Relaxed structures: In4AsP3

One point defect at a time was put into In4AsP3: P vacancy; As vacancy. The perfect cell has 32 atoms. Its lattice was held, and the atoms relaxed.

A neutral P vacancy in In4AsP3 (P-43m), 32-atom cell, relaxed in PBE:
{"group": "I-42m", "cell": {"a": 12.026, "c": 12.026}, "sites": [["As", "8i", 0.2353, 0.2353, 0.9955], ["In", "8i", 0.1011, 0.1011, 0.8659], ["In", "8i", 0.1292, 0.1292, 0.379], ["In", "16j", 0.1219, 0.3729, 0.1262], ["P", "2b", 0, 0, 0.5], ["P", "4c", 0, 0.5, 0], ["P", "16j", 0.0012, 0.2499, 0.2552]]}

A neutral As vacancy in In4AsP3 (P-43m), 32-atom cell, spin-polarized, relaxed in PBE:
{"group": "I-43m", "cell": {"a": 12.026}, "sites": [["As", "6b", 0, 0, 0.5], ["In", "8c", 0.1145, 0.1145, 0.8855], ["In", "24g", 0.1274, 0.3712, 0.6288], ["P", "24g", 0.0002, 0.2466, 0.2466]]}
